ZrNiPdSi2 (I-4m2)

ZrNiPdSi2 was built from ZrNiCuSi2 (I-4m2) by replacing Cu by Pd.

How was it computed?
Our DFT code relaxed the cell in r2SCAN, with our DFT code's soft PAW datasets, plane waves to 500 eV, Gaussian smearing of 0.1 eV. A copy was also relaxed with the hybrid HSE06 (our DFT code) and PBEsol (our DFT code).

Computing times, on virtual CPUs of a shared AMD EPYC server
Method | k-points | One run
r2SCAN (our DFT code) | 10×10×10 | 56 s on 1 CPU
PBEsol (our DFT code) | 10×10×10 | 30 s on 1 CPU
TM (VASP) | 10×10×10 | not given
r2SCAN+rVV10 (our DFT code) | 10×10×10 | 28 s on 1 CPU
HSE06 (our DFT code) | 8×8×8 | 41 s on 4 CPUs
RPA@r2SCAN (VASP) | n/a | not given
One run is the wall time to compute the 5-atom cell from scratch, at fixed geometry with those k-points, plus any analysis of its bands, orbitals and charges, which differs between methods. The RPA's time for a cell covers about twenty starts of its program, on the primitive cell and several k-meshes, which count as one run.

The properties listed below are for a state with no moment on Ni. HSE06 tends to make a metal's bands too wide and its moments too large, so a GGA is often nearer to measurement. The density of states is a broadened average over interpolated bands, and can be 20% or more from the value at the Fermi level itself.

Where are the atoms?
The crystal is tetragonal (I-4m2). Its primitive cell in POSCAR format:
ZrNiPdSi2
1.0
-3.8261 0 0
0 3.8261 0
1.9131 -1.9131 -5.0201
Si Ni Pd Zr
2 1 1 1
Direct
0.6143 0.6143 0.2286
0.3857 0.3857 0.7714
0.25 0.75 0.5
0.75 0.25 0.5
0 0 0

What does the calculation predict?
Formation energy (eV/atom): r2SCAN gives −0.801, HSE06 gives −0.874, PBEsol gives −0.858
Volume per atom (Å³): r2SCAN gives 14.70, HSE06 gives 14.63, PBEsol gives 14.49
Bulk modulus (GPa): r2SCAN gives 177, HSE06 gives 178, PBEsol gives 180
Density of states at E_F (states/eV per atom): r2SCAN gives 0.56, HSE06 gives 0.39, PBEsol gives 0.61
Shear modulus (GPa): r2SCAN gives 74, HSE06 gives 73, PBEsol gives 73
Debye temperature from elasticity (K): r2SCAN gives 441, HSE06 gives 438, PBEsol gives 438

It has no band gap in r2SCAN, and the states at the Fermi level are mainly Zr d and Ni d. It has none in HSE06 either. The machine-learned potential SevenNet-0 disagrees on the shear modulus, giving 45 GPa.

What is known of its stability?
At 0 K, PBEsol finds no imaginary vibration at the zone centre. The RPA's numerical error is about 5 meV per atom in a crystal with a clear gap and 15 in one without, or at times three times that, so it doesn't resolve smaller differences. Its formation energies count from magnetic elements whose own energies can be 0.1 to 0.2 eV per atom off. In RPA@r2SCAN (VASP), at the r2SCAN geometry, this crystal's formation energy from the elements is −0.742 eV/atom.